Computed properties of CdIn2GeSb2As2 (Fmm2)

This crystal was derived from CdIn2GeAs4 (I-42m) by replacing 50% of the As by Sb in an ordered pattern.

How was it computed?
Structure relaxed by PBEsol in our DFT code. Relaxed separately: the hybrid HSE06 (VASP), the machine-learned potential PET-OMat-S+D3(BJ) and r2SCAN (our DFT code).

Computing times, on virtual CPUs of a shared AMD EPYC server
Method | k-points | One run
PBEsol (our DFT code) | 5×5×5 | 74 s on 1 CPU
r2SCAN (our DFT code) | 5×5×5 | 97 s on 1 CPU
B1WC (VASP) | 3×3×3 | not given
HSE06 (VASP) | 3×3×3 | not given
PET-OMat-S+D3(BJ) | n/a | under 1 s on 1 CPU
One run is the wall time to compute the 8-atom cell from scratch, at fixed geometry with those k-points, plus any analysis of its bands, orbitals and charges, which differs between methods. Semilocal runs correct the energies, forces and stresses of B1WC (VASP) and HSE06 (VASP) for a coarse k-mesh, and a single run's time leaves them out.

Spin-orbit coupling is left out of the properties listed below, though the crystal holds Sb. The HSE06 k-mesh is coarse, which can put its gap about 0.1 eV off.

Where are the atoms?
The crystal is orthorhombic (Fmm2). Its primitive cell in extended XYZ format, in Å:
8
Lattice="-3.1088 3.1088 6.1138 3.1088 -3.1088 6.1138 3.1154 3.1154 -6.1138" pbc="T T T"
Ge 0 0 6.027
As 1.462 -1.462 4.654
As -1.462 1.462 4.654
Sb 1.61 1.61 1.454
Sb 1.506 1.506 7.568
Cd 0 0 12.099
In 3.112 0.003 3.17
In 0.003 3.112 3.17

Cd has 2 As at 2.68 and 2 Sb at 2.77 Å; In has 2 As at 2.66 and 2 Sb at 2.79 Å; Ge has 2 As at 2.48 and 2 Sb at 2.63 Å.

What does the calculation predict?
Property | PBEsol | HSE06 | PET-OMat-S+D3(BJ) | r2SCAN
Band gap (eV) | 0.00 | 0.20 | n/a | n/a
Formation energy (eV/atom) | −0.038 | −0.165 | −0.005 | −0.171
Volume per atom (Å³) | 29.61 | 29.92 | 30.01 | 30.07
Bulk modulus (GPa) | 50 | n/a | 49 | 51
Shear modulus (GPa) | 23 | n/a | 22 | 25
Debye temperature from elasticity (K) | 216 | n/a | 211 | 226

It has no band gap in PBEsol.

What is known of its stability?
At 0 K, PBEsol finds no imaginary vibration at the zone centre. Its PBEsol energy of mixing from CdIn2GeAs4 and CdIn2GeSb4 in the I-42m structure is +22 meV/atom.